Relaxed structures: LiHgP

Biaxial strain was applied to LiHgP in the (111) plane. Positive strain is tensile. The atoms and the rest of the lattice relaxed, so that the only stress is the imposed one.

LiHgP (F-43m), +1% biaxial strain in the (111) plane, relaxed in PBE (Quantum ESPRESSO):
{"group": "R3m", "cell": {"a": 4.399, "c": 10.608}, "sites": [["Hg", "3a", 0, 0, 0.251], ["Li", "3a", 0, 0, 0.7492], ["P", "3a", 0, 0, 0.9998]]}

LiHgP (F-43m), +2% biaxial strain in the (111) plane, relaxed in PBE (Quantum ESPRESSO):
{"group": "R3m", "cell": {"a": 4.443, "c": 10.551}, "sites": [["Hg", "3a", 0, 0, 0.7481], ["Li", "3a", 0, 0, 0.2516], ["P", "3a", 0, 0, 0.0003]]}

LiHgP (F-43m), +3% biaxial strain in the (111) plane, relaxed in PBE (Quantum ESPRESSO):
{"group": "R3m", "cell": {"a": 4.486, "c": 10.495}, "sites": [["Hg", "3a", 0, 0, 0.2527], ["Li", "3a", 0, 0, 0.7477], ["P", "3a", 0, 0, 0.9996]]}

LiHgP (F-43m), +3% biaxial strain in the (111) plane, other dimensions held, relaxed in PBE (Quantum ESPRESSO):
{"group": "R3m", "cell": {"a": 4.486, "c": 10.669}, "sites": [["Hg", "3a", 0, 0, 0.2514], ["Li", "3a", 0, 0, 0.7487], ["P", "3a", 0, 0, 0]]}
